Relaxed structures: Nb3Pd

In Nb3Pd, every Nb atom was replaced by Cr, Zr or Mo. Each began in the structure of Nb3Pd, and the atoms and the lattice relaxed within its symmetry.

Nb3Pd (Pm-3n), relaxed in PBEsol (our DFT code):
{"group": "Pm-3n", "cell": {"a": 5.133}, "sites": [["Nb", "6c", 0, 0.5, 0.25], ["Pd", "2a", 0, 0, 0]]}

Nb3Pd (Pm-3n), relaxed in TM (VASP):
{"group": "Pm-3n", "cell": {"a": 5.154}, "sites": [["Nb", "6c", 0, 0.5, 0.25], ["Pd", "2a", 0, 0, 0]]}

Nb3Pd (Pm-3n), relaxed in HISS (our DFT code):
{"group": "Pm-3n", "cell": {"a": 5.154}, "sites": [["Nb", "6c", 0, 0.5, 0.25], ["Pd", "2a", 0, 0, 0]]}

Nb3Pd (Pm-3n), relaxed in HSE06 (our DFT code):
{"group": "Pm-3n", "cell": {"a": 5.158}, "sites": [["Nb", "6c", 0, 0.5, 0.25], ["Pd", "2a", 0, 0, 0]]}

Cr3Pd (Pm-3n), relaxed in r2SCAN (our DFT code):
{"group": "Pm-3n", "cell": {"a": 4.619}, "sites": [["Cr", "6c", 0, 0.5, 0.25], ["Pd", "2a", 0, 0, 0]]}

Cr3Pd (Pm-3n), relaxed in TM (VASP):
{"group": "Pm-3n", "cell": {"a": 4.601}, "sites": [["Cr", "6c", 0, 0.5, 0.25], ["Pd", "2a", 0, 0, 0]]}

Cr3Pd (Pm-3n), relaxed in HISS (our DFT code):
{"group": "Pm-3n", "cell": {"a": 4.567}, "sites": [["Cr", "6c", 0, 0.5, 0.25], ["Pd", "2a", 0, 0, 0]]}

Cr3Pd (Pm-3n), relaxed in HSE06 (our DFT code):
{"group": "Pm-3n", "cell": {"a": 4.585}, "sites": [["Cr", "6c", 0, 0.5, 0.25], ["Pd", "2a", 0, 0, 0]]}

Zr3Pd (Pm-3n), relaxed in PBEsol (our DFT code):
{"group": "Pm-3n", "cell": {"a": 5.409}, "sites": [["Pd", "2a", 0, 0, 0], ["Zr", "6c", 0, 0.5, 0.25]]}

Zr3Pd (Pm-3n), relaxed in TM (VASP):
{"group": "Pm-3n", "cell": {"a": 5.447}, "sites": [["Pd", "2a", 0, 0, 0], ["Zr", "6c", 0, 0.5, 0.25]]}

Zr3Pd (Pm-3n), relaxed in HISS (our DFT code):
{"group": "Pm-3n", "cell": {"a": 5.475}, "sites": [["Pd", "2a", 0, 0, 0], ["Zr", "6c", 0, 0.5, 0.25]]}

Zr3Pd (Pm-3n), relaxed in HSE06 (our DFT code):
{"group": "Pm-3n", "cell": {"a": 5.468}, "sites": [["Pd", "2a", 0, 0, 0], ["Zr", "6c", 0, 0.5, 0.25]]}

Mo3Pd (Pm-3n), relaxed in PBEsol (our DFT code):
{"group": "Pm-3n", "cell": {"a": 4.942}, "sites": [["Mo", "6c", 0, 0.5, 0.25], ["Pd", "2a", 0, 0, 0]]}

Mo3Pd (Pm-3n), relaxed in TM (VASP):
{"group": "Pm-3n", "cell": {"a": 4.967}, "sites": [["Mo", "6c", 0, 0.5, 0.25], ["Pd", "2a", 0, 0, 0]]}

Mo3Pd (Pm-3n), relaxed in HISS (our DFT code):
{"group": "Pm-3n", "cell": {"a": 4.932}, "sites": [["Mo", "6c", 0, 0.5, 0.25], ["Pd", "2a", 0, 0, 0]]}

Mo3Pd (Pm-3n), relaxed in HSE06 (our DFT code):
{"group": "Pm-3n", "cell": {"a": 4.945}, "sites": [["Mo", "6c", 0, 0.5, 0.25], ["Pd", "2a", 0, 0, 0]]}

Mo3Pd (Pm-3n), held on the lattice of Nb3Pd, relaxed in r2SCAN (our DFT code):
{"group": "Pm-3n", "cell": {"a": 5.175}, "sites": [["Mo", "6c", 0, 0.5, 0.25], ["Pd", "2a", 0, 0, 0]]}

Mo3Pd (Pm-3n), held on the lattice of Nb3Pd, relaxed in PBEsol (our DFT code):
{"group": "Pm-3n", "cell": {"a": 5.133}, "sites": [["Mo", "6c", 0, 0.5, 0.25], ["Pd", "2a", 0, 0, 0]]}

Mo3Pd (Pm-3n), held on the lattice of Nb3Pd, relaxed in TM (VASP):
{"group": "Pm-3n", "cell": {"a": 5.154}, "sites": [["Mo", "6c", 0, 0.5, 0.25], ["Pd", "2a", 0, 0, 0]]}

Mo3Pd (Pm-3n), held on the lattice of Nb3Pd, relaxed in HISS (our DFT code):
{"group": "Pm-3n", "cell": {"a": 5.154}, "sites": [["Mo", "6c", 0, 0.5, 0.25], ["Pd", "2a", 0, 0, 0]]}

Mo3Pd (Pm-3n), held on the lattice of Nb3Pd, relaxed in HSE06 (our DFT code):
{"group": "Pm-3n", "cell": {"a": 5.158}, "sites": [["Mo", "6c", 0, 0.5, 0.25], ["Pd", "2a", 0, 0, 0]]}
